Relaxed structures: HfPtPd2Te8

One point defect at a time was put into HfPtPd2Te8: Pd vacancy (site 1 of 2); Pd-on-Te antisite (site 2 of 8); Te vacancy (site 7 of 8). The perfect cell has 36 atoms. Its lattice was held, and the atoms relaxed.

A neutral Pd vacancy (site 1 of 2) in HfPtPd2Te8 (P3m1), 36-atom cell, relaxed in r2SCAN:
{"group": "P31m", "cell": {"a": 6.991, "c": 23.658}, "sites": [["Hf", "1a", 0, 0, 0.5007], ["Hf", "2b", "1/3", "2/3", 0.5007], ["Pd", "1a", 0, 0, 0.7792], ["Pd", "2b", "1/3", "2/3", 0.7792], ["Pd", "2b", "1/3", "2/3", 0.9994], ["Pt", "1a", 0, 0, 0.2216], ["Pt", "2b", "1/3", "2/3", 0.221], ["Te", "3c", 0, 0.3313, 0.0562], ["Te", "3c", 0, 0.3322, 0.2789], ["Te", "3c", 0, 0.3332, 0.5736], ["Te", "3c", 0, 0.3386, 0.8382], ["Te", "3c", 0, 0.6581, 0.9402], ["Te", "3c", 0, 0.6646, 0.1628], ["Te", "3c", 0, 0.6667, 0.4277], ["Te", "3c", 0, 0.6693, 0.7217]]}

A neutral Pd vacancy (site 1 of 2) in HfPtPd2Te8 (P3m1), 36-atom cell, relaxed in PBEsol:
{"group": "P31m", "cell": {"a": 6.936, "c": 22.042}, "sites": [["Hf", "1a", 0, 0, 0.5004], ["Hf", "2b", "1/3", "2/3", 0.5007], ["Pd", "1a", 0, 0, 0.7698], ["Pd", "2b", "1/3", "2/3", 0.7691], ["Pd", "2b", "1/3", "2/3", 0.9999], ["Pt", "1a", 0, 0, 0.2307], ["Pt", "2b", "1/3", "2/3", 0.2308], ["Te", "3c", 0, 0.3239, 0.0589], ["Te", "3c", 0, 0.3316, 0.2917], ["Te", "3c", 0, 0.3327, 0.579], ["Te", "3c", 0, 0.3388, 0.8325], ["Te", "3c", 0, 0.6638, 0.1678], ["Te", "3c", 0, 0.6664, 0.9383], ["Te", "3c", 0, 0.6668, 0.4222], ["Te", "3c", 0, 0.6697, 0.7091]]}

A neutral Pd-on-Te antisite (site 2 of 8) in HfPtPd2Te8 (P3m1), 36-atom cell, relaxed in r2SCAN (doubtful: the result may have an error that comes from the set-up or the analysis):
{"group": "P31m", "cell": {"a": 6.991, "c": 23.658}, "sites": [["Hf", "3c", 0, 0.6665, 0.5037], ["Pd", "1a", 0, 0, 0.8489], ["Pd", "3c", 0, 0.6636, 0.9933], ["Pd", "3c", 0, 0.6687, 0.7811], ["Pt", "3c", 0, 0.6666, 0.2228], ["Te", "1a", 0, 0, 0.0503], ["Te", "1a", 0, 0, 0.2811], ["Te", "1a", 0, 0, 0.5764], ["Te", "2b", "1/3", "2/3", 0.0496], ["Te", "2b", "1/3", "2/3", 0.2812], ["Te", "2b", "1/3", "2/3", 0.5768], ["Te", "2b", "1/3", "2/3", 0.8358], ["Te", "3c", 0, 0.3091, 0.9304], ["Te", "3c", 0, 0.3162, 0.7249], ["Te", "3c", 0, 0.3327, 0.1653], ["Te", "3c", 0, 0.3334, 0.4308]]}

A neutral Pd-on-Te antisite (site 2 of 8) in HfPtPd2Te8 (P3m1), 36-atom cell, relaxed in PBEsol (doubtful: the result may have an error that comes from the set-up or the analysis):
{"group": "P31m", "cell": {"a": 6.936, "c": 22.042}, "sites": [["Hf", "3c", 0, 0.6655, 0.5026], ["Pd", "1a", 0, 0, 0.8429], ["Pd", "3c", 0, 0.6629, 0.9957], ["Pd", "3c", 0, 0.6699, 0.7719], ["Pt", "3c", 0, 0.6665, 0.2308], ["Te", "1a", 0, 0, 0.0562], ["Te", "1a", 0, 0, 0.2925], ["Te", "1a", 0, 0, 0.5812], ["Te", "2b", "1/3", "2/3", 0.0555], ["Te", "2b", "1/3", "2/3", 0.2925], ["Te", "2b", "1/3", "2/3", 0.5812], ["Te", "2b", "1/3", "2/3", 0.8308], ["Te", "3c", 0, 0.3074, 0.9285], ["Te", "3c", 0, 0.3225, 0.7132], ["Te", "3c", 0, 0.3326, 0.1688], ["Te", "3c", 0, 0.3327, 0.4243]]}

A neutral Te vacancy (site 7 of 8) in HfPtPd2Te8 (P3m1), 36-atom cell, relaxed in r2SCAN:
{"group": "P31m", "cell": {"a": 6.991, "c": 23.658}, "sites": [["Hf", "3c", 0, 0.334, 0.4988], ["Pd", "3c", 0, 0.3338, 0.7742], ["Pd", "3c", 0, 0.3363, 0.9989], ["Pt", "3c", 0, 0.3388, 0.2294], ["Te", "1a", 0, 0, 0.4258], ["Te", "1a", 0, 0, 0.7158], ["Te", "1a", 0, 0, 0.9421], ["Te", "2b", "1/3", "2/3", 0.1723], ["Te", "2b", "1/3", "2/3", 0.4258], ["Te", "2b", "1/3", "2/3", 0.7158], ["Te", "2b", "1/3", "2/3", 0.9406], ["Te", "3c", 0, 0.6668, 0.8317], ["Te", "3c", 0, 0.6669, 0.5715], ["Te", "3c", 0, 0.6703, 0.0576], ["Te", "3c", 0, 0.6837, 0.2833]]}

A neutral Te vacancy (site 7 of 8) in HfPtPd2Te8 (P3m1), 36-atom cell, relaxed in PBEsol:
{"group": "P31m", "cell": {"a": 6.936, "c": 22.042}, "sites": [["Hf", "3c", 0, 0.3352, 0.4995], ["Pd", "3c", 0, 0.3338, 0.7674], ["Pd", "3c", 0, 0.337, 0.9998], ["Pt", "3c", 0, 0.3358, 0.2345], ["Te", "1a", 0, 0, 0.4204], ["Te", "1a", 0, 0, 0.7062], ["Te", "1a", 0, 0, 0.9395], ["Te", "2b", "1/3", "2/3", 0.1728], ["Te", "2b", "1/3", "2/3", 0.4214], ["Te", "2b", "1/3", "2/3", 0.7062], ["Te", "2b", "1/3", "2/3", 0.9379], ["Te", "3c", 0, 0.6667, 0.829], ["Te", "3c", 0, 0.6678, 0.5777], ["Te", "3c", 0, 0.6696, 0.0622], ["Te", "3c", 0, 0.6794, 0.2919]]}
